HfRuN2 (P-6m2)

HfRuN2 was derived from HfZrN2 (P-6m2; itself made from ZrN by substitution) by replacing Zr by Ru.

Method
We optimised the atoms and lattice with plane-wave PBE in Quantum ESPRESSO, keeping the symmetry. We then ran MS2 (VASP) on the result. For comparison we relaxed it with the machine-learned potential PET-OMAD-S.

Computing times, on virtual CPUs of a shared server
Method | k-points | One run
PBE (Quantum ESPRESSO) | 14×14×7 | 1.8 min on 1 CPU
MS2 (VASP) | 14×14×7 | not given
PET-OMAD-S | n/a | under 1 s on 1 CPU
One run is the wall time to compute the 4-atom cell from scratch, at fixed geometry with those k-points, plus any analysis of its bands, orbitals and charges, which differs between methods.

A machine-learned potential finds that this structure, once disturbed, distorts and gains at least 379 meV per atom. The Fermi velocity is from interpolated bands, which at times puts it 10 to 20% too low. The density of states is a broadened average over interpolated bands, and can be 20% or more from the value at the Fermi level itself.

Structure
The crystal is hexagonal (P-6m2). Its primitive cell in extended XYZ format, in Å:
4
Lattice="3.1281 0 0 -1.564 2.709 0 0 0 5.2113" pbc="T T T"
N 1.564 0.903 3.913
N 1.564 0.903 1.298
Ru 0 0 0
Hf 0 1.806 2.606

Stability
At 0 K, PET-OMAD-S finds it unstable, with imaginary vibration at the zone centre (down to 389i cm⁻¹).

Properties
Property | PBE | PET-OMAD-S | MS2
Formation energy (eV/atom) | −0.166 | −0.339 | n/a
Volume per atom (Å³) | 11.04 | 10.58 | n/a
Density of states at E_F (states/eV per atom) | 0.71 | n/a | 0.63
Mean Fermi velocity (10⁵ m/s) | 2.7 | n/a | 2.9

It has no band gap in PBE.